Relaxed structures: MgRu2Ge2

One point defect at a time was put into MgRu2Ge2: Ru-on-Mg antisite; Mg-on-Ge antisite; Mg-on-Ru antisite. The perfect cell has 30 atoms. Its lattice was held, and the atoms relaxed.

MgRu2Ge2 (P4/mbm), relaxed in r2SCAN:
{"group": "P4/mbm", "cell": {"a": 7.126, "c": 2.925}, "sites": [["Ge", "4g", 0.1432, 0.3568, 0], ["Mg", "2a", 0, 0, 0], ["Ru", "4h", 0.1514, 0.6514, 0.5]]}

MgRu2Ge2 (P4/mbm), relaxed in PBEsol:
{"group": "P4/mbm", "cell": {"a": 7.115, "c": 2.907}, "sites": [["Ge", "4g", 0.1435, 0.3565, 0], ["Mg", "2a", 0, 0, 0], ["Ru", "4h", 0.1514, 0.6514, 0.5]]}

MgRu2Ge2 (P4/mbm), relaxed in r2SCAN+D3(BJ)-ATM:
{"group": "P4/mbm", "cell": {"a": 7.105, "c": 2.918}, "sites": [["Ge", "4g", 0.1432, 0.3568, 0], ["Mg", "2a", 0, 0, 0], ["Ru", "4h", 0.1516, 0.6516, 0.5]]}

A neutral Ru-on-Mg antisite in MgRu2Ge2 (P4/mbm), 30-atom cell, relaxed in r2SCAN:
{"group": "P4/m", "cell": {"a": 7.126, "c": 8.776}, "sites": [["Ge", "4j", 0.1309, 0.3364, 0], ["Ge", "8l", 0.1435, 0.356, 0.3345], ["Mg", "1c", 0.5, 0.5, 0], ["Mg", "2g", 0, 0, 0.3058], ["Mg", "2h", 0.5, 0.5, 0.3349], ["Ru", "1a", 0, 0, 0], ["Ru", "4k", 0.1463, 0.6555, 0.5], ["Ru", "8l", 0.161, 0.6393, 0.1655]]}

A neutral Ru-on-Mg antisite in MgRu2Ge2 (P4/mbm), 30-atom cell, relaxed in PBEsol:
{"group": "P4/m", "cell": {"a": 7.115, "c": 8.722}, "sites": [["Ge", "4j", 0.1313, 0.3365, 0], ["Ge", "8l", 0.1434, 0.3556, 0.334], ["Mg", "1c", 0.5, 0.5, 0], ["Mg", "2g", 0, 0, 0.3083], ["Mg", "2h", 0.5, 0.5, 0.3347], ["Ru", "1a", 0, 0, 0], ["Ru", "4k", 0.147, 0.6549, 0.5], ["Ru", "8l", 0.1603, 0.6401, 0.1656]]}

A neutral Mg-on-Ge antisite in MgRu2Ge2 (P4/mbm), 30-atom cell, relaxed in r2SCAN:
{"group": "Amm2", "cell": {"a": 8.776, "b": 10.078, "c": 10.078}, "sites": [["Ge", "2a", 0, 0, 0.1418], ["Ge", "4c", 0.3094, 0, 0.8567], ["Ge", "4c", 0.348, 0, 0.1409], ["Ge", "4d", 0, 0.142, 0.4953], ["Ge", "8f", 0.3383, 0.1432, 0.5003], ["Mg", "2a", 0, 0, 0.8628], ["Mg", "4d", 0, 0.2488, 0.7481], ["Mg", "8f", 0.3318, 0.2483, 0.7504], ["Ru", "2b", 0.5, 0, 0.3535], ["Ru", "2b", 0.5, 0, 0.6607], ["Ru", "4c", 0.1693, 0, 0.3411], ["Ru", "4c", 0.1701, 0, 0.6394], ["Ru", "4e", 0.5, 0.1488, 0.9796], ["Ru", "8f", 0.1712, 0.1576, 0.0191]]}

A neutral Mg-on-Ge antisite in MgRu2Ge2 (P4/mbm), 30-atom cell, relaxed in PBEsol:
{"group": "Amm2", "cell": {"a": 8.722, "b": 10.062, "c": 10.062}, "sites": [["Ge", "2a", 0, 0, 0.1415], ["Ge", "4c", 0.3113, 0, 0.8568], ["Ge", "4c", 0.3459, 0, 0.1413], ["Ge", "4d", 0, 0.142, 0.4959], ["Ge", "8f", 0.3379, 0.1432, 0.5001], ["Mg", "2a", 0, 0, 0.8617], ["Mg", "4d", 0, 0.2489, 0.7487], ["Mg", "8f", 0.3322, 0.2485, 0.7502], ["Ru", "2b", 0.5, 0, 0.3528], ["Ru", "2b", 0.5, 0, 0.6608], ["Ru", "4c", 0.1692, 0, 0.3416], ["Ru", "4c", 0.1703, 0, 0.64], ["Ru", "4e", 0.5, 0.1488, 0.9818], ["Ru", "8f", 0.171, 0.1578, 0.0175]]}

A neutral Mg-on-Ru antisite in MgRu2Ge2 (P4/mbm), 30-atom cell, relaxed in r2SCAN:
{"group": "Amm2", "cell": {"a": 8.776, "b": 10.078, "c": 10.078}, "sites": [["Ge", "2b", 0.5, 0, 0.1473], ["Ge", "2b", 0.5, 0, 0.8552], ["Ge", "4c", 0.1677, 0, 0.1447], ["Ge", "4c", 0.1773, 0, 0.8657], ["Ge", "4e", 0.5, 0.1417, 0.5065], ["Ge", "8f", 0.1746, 0.1497, 0.4896], ["Mg", "2a", 0, 0, 0.65], ["Mg", "4e", 0.5, 0.2483, 0.2565], ["Mg", "8f", 0.1703, 0.2495, 0.7449], ["Ru", "2a", 0, 0, 0.3529], ["Ru", "4c", 0.3155, 0, 0.6484], ["Ru", "4c", 0.3351, 0, 0.3489], ["Ru", "4d", 0, 0.151, 0.9999], ["Ru", "8f", 0.3369, 0.1501, 0.0039]]}

A neutral Mg-on-Ru antisite in MgRu2Ge2 (P4/mbm), 30-atom cell, relaxed in PBEsol:
{"group": "Amm2", "cell": {"a": 8.722, "b": 10.062, "c": 10.062}, "sites": [["Ge", "2b", 0.5, 0, 0.1475], ["Ge", "2b", 0.5, 0, 0.8548], ["Ge", "4c", 0.167, 0, 0.1452], ["Ge", "4c", 0.1771, 0, 0.8653], ["Ge", "4e", 0.5, 0.1423, 0.5062], ["Ge", "8f", 0.1745, 0.1497, 0.4895], ["Mg", "2a", 0, 0, 0.6503], ["Mg", "4e", 0.5, 0.2485, 0.2562], ["Mg", "8f", 0.1703, 0.2495, 0.7448], ["Ru", "2a", 0, 0, 0.3532], ["Ru", "4c", 0.3178, 0, 0.6487], ["Ru", "4c", 0.3351, 0, 0.3491], ["Ru", "4d", 0, 0.1512, 0.9995], ["Ru", "8f", 0.3368, 0.1501, 0.0042]]}

A neutral Mg-on-Ru antisite in MgRu2Ge2 (P4/mbm), 30-atom cell, relaxed in r2SCAN+D3(BJ)-ATM:
{"group": "Amm2", "cell": {"a": 8.754, "b": 10.048, "c": 10.048}, "sites": [["Ge", "2b", 0.5, 0, 0.1472], ["Ge", "2b", 0.5, 0, 0.8551], ["Ge", "4c", 0.1674, 0, 0.1447], ["Ge", "4c", 0.1772, 0, 0.8655], ["Ge", "4e", 0.5, 0.1418, 0.5063], ["Ge", "8f", 0.1744, 0.1495, 0.4898], ["Mg", "2a", 0, 0, 0.6504], ["Mg", "4e", 0.5, 0.2484, 0.2563], ["Mg", "8f", 0.1703, 0.2496, 0.7451], ["Ru", "2a", 0, 0, 0.3527], ["Ru", "4c", 0.3161, 0, 0.6486], ["Ru", "4c", 0.335, 0, 0.3487], ["Ru", "4d", 0, 0.1513, 0.9996], ["Ru", "8f", 0.3369, 0.1503, 0.004]]}
